Crystal record: Be2Mg2STe3 (Pmm2)

This crystal was built from Be2Hg2STe3 (Pmm2; itself made from HgTe by substitution) by replacing Hg by Mg.

Method
Our DFT code relaxed the cell in HSE06, with our DFT code's soft PAW datasets, plane waves to 420 eV, Gaussian smearing of 0.02 eV. A copy was also relaxed with r2SCAN (our DFT code) and the machine-learned potential PET-MAD-S 1.6.

Computing times, on virtual CPUs of a shared AMD EPYC server
Method | k-points | One run
HSE06 (our DFT code) | 6×6×2 | 2.1 min on 2 CPUs
r2SCAN (our DFT code) | 6×6×2 | 61 s on 1 CPU
MS-PBEl (VASP) | 6×6×2 | not given
GLLB-SC (GPAW) | 6×6×2 | not given
HISS (our DFT code) | 5×5×2 | 78 s on 2 CPUs
PET-MAD-S 1.6 | n/a | under 1 s on 1 CPU
One run is the wall time to compute the 8-atom cell from scratch, at fixed geometry with those k-points, plus any analysis of its bands, orbitals and charges, which differs between methods. Semilocal runs correct the energies, forces and stresses of HISS (our DFT code) for a coarse k-mesh, and a single run's time leaves them out.

Spin-orbit coupling is left out of the properties listed below, though the crystal holds Te. The formation energy's elemental references include the S8 molecule.

Structure
The crystal is orthorhombic (Pmm2). Its primitive cell in extended XYZ format, in Å:
8
Lattice="0 4.12 0 4.0578 0 0 0 0 -11.9702" pbc="T T T"
Be 0 0 -6.291
Be 2.029 2.06 -9.04
S 0 2.06 -10.076
Te 0 2.06 -4.943
Te 2.029 0 -7.682
Te 2.029 0 -1.305
Mg 0 0 -11.444
Mg 2.029 2.06 -3.086

Properties
Property | HSE06 | r2SCAN | PET-MAD-S 1.6
Band gap (eV) | 2.36 | 2.07 | n/a
Formation energy (eV/atom) | −0.810 | −0.824 | −0.842
Volume per atom (Å³) | 25.01 | 25.22 | 25.17
Bulk modulus (GPa) | n/a | n/a | 48
Harmonic-mean electron mass (m_e) | n/a | 0.381 | n/a

In HSE06 the gap is direct. Local-orbital PBEsol+D3(BJ) in the program GPAW disagrees on the harmonic-mean electron mass, giving 0.273 m_e. GLLB-SC in the program GPAW disagrees on the band gap, giving 3.00 eV. mBJ in the program VASP has no result, as it failed a test of convergence.

Stability
At 0 K, HSE06 finds no imaginary vibration at the zone centre.